Sc4Pd4SnPb (P4/mnc)

This crystal was built from Sc2Pd2Sn (P4/mbm) by replacing 50% of the Sn by Pb in an ordered pattern, then rearranging the Pb and Sn atoms into a pattern of space group P4/mnc.

r2SCAN: meta-GGA DFT (VASP), gave the structure
PBEsol: plane-wave DFT (VASP), relaxed for itself
MACE-MPA-0: machine-learned potential, relaxed for itself

Computing times, on virtual CPUs of a shared Intel Xeon server
Method | k-points | One run
r2SCAN (VASP) | 5×5×5 | not given
r2SCAN (GPAW) | 5×5×5 | 1.7 h on 8 CPUs
PBEsol (VASP) | 5×5×5 | not given
MACE-MPA-0 | n/a | under 1 s on 1 CPU
One run is the wall time to compute the 20-atom cell from scratch, at fixed geometry with those k-points, plus any analysis of its bands, orbitals and charges, which differs between methods.

The density of states is a broadened average over interpolated bands, and can be 20% or more from the value at the Fermi level itself. The k-mesh alone can make changes of about 3% in the density of states, so its trend here is hardly resolved.

{"space_group": "P4/mnc (No. 128)", "abc_angstrom": [7.622, 7.622, 6.64], "angles": [90, 90, 90], "sites": [["Sc", "8g", 0.1677, 0.3323, 0.25], ["Pd", "8h", 0.3681, 0.1245, 0], ["Pb", "2b", 0, 0, 0.5], ["Sn", "2a", 0, 0, 0]]}

At 0 K, MACE-MPA-0 finds it unstable, with imaginary vibration at the zone centre (down to 34i cm⁻¹).

Property | Method and value
Formation energy (eV/atom) | r2SCAN gives −0.873, PBEsol gives −0.848, MACE-MPA-0 gives −0.828
Volume per atom (Å³) | r2SCAN gives 19.29, PBEsol gives 18.76, MACE-MPA-0 gives 19.66
Bulk modulus (GPa) | MACE-MPA-0 gives 85
Density of states within 0.4 eV of E_F (states/eV per atom) | r2SCAN gives 0.48, PBEsol gives 0.52

It has no band gap in r2SCAN.